Tm4Mn12Ge (Im-3m)

The starting structure is that of Ce4Rh12Si (Im-3m), with Ce replaced by Tm, Rh replaced by Mn, and Si replaced by Ge.

Method
VASP relaxed the atoms and the lattice in PBE, with PBE PAW potentials (Mn_pv, Ge_d, Tm_3), a 520 eV cutoff, Gaussian smearing of 0.1 eV and 5×5×5 k-points along the computed cell's own vectors. The spins are collinear and spin–orbit coupling is left out, so no moment has an orbital part. An atom's moment is the part within a sphere round it, so the atoms' moments needn't add up to the cell's. In a test, such moments on V to Ni lay typically 0.2 to 0.4 μB from measured ordered moments. In a test, a search of spin orders like the one below ended with antiparallel spins for three in four known antiferromagnets, and with parallel ones for seven in eight ferromagnets.

Computing times, on virtual CPUs of a shared server
Method | k-points | Work | Runs | Total CPU time
PBE (VASP) | 5×5×5 | 1 cell of 17 atoms, relaxed | 12 | 3.9 h
A total includes any relaxation, mostly from another method's geometry, and further runs for band edges, spin states, other properties or references, whose cells and meshes can differ.

A machine-learned potential finds that the relaxed structure, once disturbed, distorts and gains about 60 meV per atom or more. The 4f electrons of Tm are frozen in the core, as in Tm³⁺, so no computed moment includes theirs. By Hund's rules the free ion has 7 μB, from spin and orbit together, and a crystal's field can lower that. The PBE formation energy is against the pure elements, each relaxed by the same method, and has no fitted corrections. In a test on known compounds, such values lay typically 0.05 eV per atom from measured enthalpies, and over 0.18 in one case of ten.

Results
Property | Method and value
Net spin moment of the 17-atom cell, without the 4f electrons of Tm | PBE gives 3.35 μB
Formation energy | PBE gives 0.155 eV/atom
Volume | PBE gives 16.40 Å³ per atom

In PBE the state given has antiparallel spins that don't cancel, and no gap or one of under 0.1 eV. Its spins started with sizes of 4 μB on Mn. The crystal was first relaxed from a start with parallel spins, and two other patterns of signs were then tried at that geometry. The lower lay 27 meV per atom of Mn below the first state, so it was relaxed in its turn and is the one given. The first had parallel spins, with a net moment of 34.99 μB for this cell. An order that wasn't tried may lie lower. The relaxation kept the symmetry of the atoms and their starting spins. Any distortions of under 0.02 Å were then averaged out.

As the formation energy is positive, the crystal is unstable against its elements in this method.

Structure
The crystal is cubic (Im-3m). Its 17-atom cell in extended XYZ format, in Å:
17
Lattice="-4.1153 4.1153 4.1153 4.1153 -4.1153 4.1153 4.1153 4.1153 -4.1153" pbc="T T T"
Mn 0 4.115 2.058
Mn 0 2.058 4.115
Mn 2.058 4.115 0
Mn 4.115 2.058 0
Mn 4.115 0 2.058
Mn 2.058 0 4.115
Mn 0 0 5.442
Mn 0 2.788 0
Mn 2.788 0 0
Mn 0 0 2.788
Mn 0 5.442 0
Mn 5.442 0 0
Ge 0 0 0
Tm 2.058 2.058 -2.058
Tm 2.058 -2.058 2.058
Tm -2.058 2.058 2.058
Tm 2.058 2.058 2.058

Spin moments in μB, without the 4f electrons of Tm, in the same order of atoms:
PBE: −2.18 −2.18 −2.18 −2.18 −2.18 −2.18 2.67 2.67 2.67 2.67 2.67 2.67 −0.09 0.07 0.07 0.07 0.07